Relaxed structures: WMo4C5

In WMo4C5, every Mo atom was replaced by Ti or V. Each began in the structure of WMo4C5, and the atoms and the lattice relaxed within its symmetry.

WMo4C5 (P-6m2), relaxed in optB86b-vdW (VASP):
{"group": "P-6m2", "cell": {"a": 2.909, "c": 14.144}, "sites": [["C", "1d", "1/3", "2/3", 0.5], ["C", "2h", "1/3", "2/3", 0.1004], ["C", "2h", "1/3", "2/3", 0.3003], ["Mo", "2g", 0, 0, 0.2006], ["Mo", "2g", 0, 0, 0.4002], ["W", "1a", 0, 0, 0]]}

WMo4C5 (P-6m2), relaxed in r2SCAN (our DFT code):
{"group": "P-6m2", "cell": {"a": 2.911, "c": 14.112}, "sites": [["C", "1d", "1/3", "2/3", 0.5], ["C", "2h", "1/3", "2/3", 0.1001], ["C", "2h", "1/3", "2/3", 0.3002], ["Mo", "2g", 0, 0, 0.2004], ["Mo", "2g", 0, 0, 0.4001], ["W", "1a", 0, 0, 0]]}

WTi4C5 (P-6m2), unstable to distortion according to a learned potential, relaxed in optB86b-vdW (VASP):
{"group": "P-6m2", "cell": {"a": 2.989, "c": 13.722}, "sites": [["C", "1d", "1/3", "2/3", 0.5], ["C", "2h", "1/3", "2/3", 0.0978], ["C", "2h", "1/3", "2/3", 0.2999], ["Ti", "2g", 0, 0, 0.2041], ["Ti", "2g", 0, 0, 0.4016], ["W", "1a", 0, 0, 0]]}

WTi4C5 (P-6m2), unstable to distortion according to a learned potential, relaxed in r2SCAN (our DFT code):
{"group": "P-6m2", "cell": {"a": 2.998, "c": 13.682}, "sites": [["C", "1d", "1/3", "2/3", 0.5], ["C", "2h", "1/3", "2/3", 0.0971], ["C", "2h", "1/3", "2/3", 0.2994], ["Ti", "2g", 0, 0, 0.2037], ["Ti", "2g", 0, 0, 0.4015], ["W", "1a", 0, 0, 0]]}

WV4C5 (P-6m2), relaxed in optB86b-vdW (VASP):
{"group": "P-6m2", "cell": {"a": 2.849, "c": 13.482}, "sites": [["C", "1d", "1/3", "2/3", 0.5], ["C", "2h", "1/3", "2/3", 0.1053], ["C", "2h", "1/3", "2/3", 0.3031], ["V", "2g", 0, 0, 0.2058], ["V", "2g", 0, 0, 0.4016], ["W", "1a", 0, 0, 0]]}

WV4C5 (P-6m2), relaxed in r2SCAN (our DFT code):
{"group": "P-6m2", "cell": {"a": 2.857, "c": 13.409}, "sites": [["C", "1d", "1/3", "2/3", 0.5], ["C", "2h", "1/3", "2/3", 0.105], ["C", "2h", "1/3", "2/3", 0.303], ["V", "2g", 0, 0, 0.2059], ["V", "2g", 0, 0, 0.4016], ["W", "1a", 0, 0, 0]]}

WV4C5 (P-6m2), held on the lattice of WMo4C5, spin-polarized, relaxed in PBEsol (our DFT code):
{"group": "P-6m2", "cell": {"a": 2.892, "c": 14.056}, "sites": [["C", "1d", "1/3", "2/3", 0.5], ["C", "2h", "1/3", "2/3", 0.1031], ["C", "2h", "1/3", "2/3", 0.302], ["V", "2g", 0, 0, 0.2046], ["V", "2g", 0, 0, 0.4015], ["W", "1a", 0, 0, 0]]}

WV4C5 (P-6m2), held on the lattice of WMo4C5, spin-polarized, relaxed in optB86b-vdW (VASP):
{"group": "P-6m2", "cell": {"a": 2.909, "c": 14.144}, "sites": [["C", "1d", "1/3", "2/3", 0.5], ["C", "2h", "1/3", "2/3", 0.1033], ["C", "2h", "1/3", "2/3", 0.302], ["V", "2g", 0, 0, 0.2046], ["V", "2g", 0, 0, 0.4015], ["W", "1a", 0, 0, 0]]}

WV4C5 (P-6m2), held on the lattice of WMo4C5, spin-polarized, relaxed in r2SCAN (our DFT code) (doubtful):
{"group": "P-6m2", "cell": {"a": 2.911, "c": 14.112}, "sites": [["C", "1d", "1/3", "2/3", 0.5], ["C", "2h", "1/3", "2/3", 0.1024], ["C", "2h", "1/3", "2/3", 0.3013], ["V", "2g", 0, 0, 0.2043], ["V", "2g", 0, 0, 0.4017], ["W", "1a", 0, 0, 0]]}
